Computed properties of NaLi2AgI4 (Aem2)

This crystal was derived from NaLi2AgI4 (I-42m) by rearranging the Li and Ag atoms into a pattern of space group Aem2.

HSE06: hybrid DFT (our DFT code), gave the structure
r2SCAN: meta-GGA DFT (our DFT code), relaxed for itself

Computing times, on virtual CPUs of a shared AMD EPYC server
Method | k-points | One run
HSE06 (our DFT code) | 3×3×3 | 3.3 min on 4 CPUs
HSE06 (VASP) | 2×2×2 | not given
r2SCAN (our DFT code) | 3×3×3 | 95 s on 2 CPUs
r2SCAN+D3(BJ)-ATM (our DFT code) | 3×3×3 | 56 s on 1 CPU
HSEsol (our DFT code) | 2×2×2 | 79 s on 2 CPUs
One run is the wall time to compute the 16-atom cell from scratch, at fixed geometry with those k-points, plus any analysis of its bands, orbitals and charges, which differs between methods. Semilocal runs correct the energies, forces and stresses of HSE06 (VASP) for a coarse k-mesh, and a single run's time leaves them out.

Spin-orbit coupling is left out of the properties listed below, though the crystal holds I. The formation energy's elemental references include the I2 molecule.

Property | Method and value
Band gap (eV) | HSE06 gives 4.01, r2SCAN gives 3.43
Formation energy (eV/atom) | HSE06 gives −1.187, r2SCAN gives −1.236
Volume per atom (Å³) | HSE06 gives 36.39, r2SCAN gives 36.12

In HSE06 the gap is nearly direct in this ordered cell; the valence edge is mainly I p and Ag d; the conduction edge is mainly I s and Ag s. OFR2 in the program VASP has no result, as it failed a test of convergence.

At 0 K, PBEsol in our DFT code finds no imaginary vibration at the zone centre.

The crystal is orthorhombic (Aem2). Its primitive cell in extended XYZ format, in Å:
16
Lattice="-3.3451 3.3451 6.5341 3.3451 -3.3451 6.5341 6.6589 6.6589 0" pbc="T T T"
Li -0.008 3.337 9.777
Li 3.337 -0.008 9.777
Li 0.03 0.03 6.535
Li 3.3 3.3 0.001
Ag 3.322 6.667 3.287
Ag 6.667 3.322 3.287
Na 0.012 0.012 13.059
Na 3.318 3.318 6.525
I 1.592 -1.501 4.832
I 1.486 5.083 4.832
I 1.781 1.781 1.754
I 5.123 5.123 8.196
I -1.501 1.592 4.832
I 5.083 1.486 4.832
I 1.548 1.548 8.288
I 4.865 4.865 1.662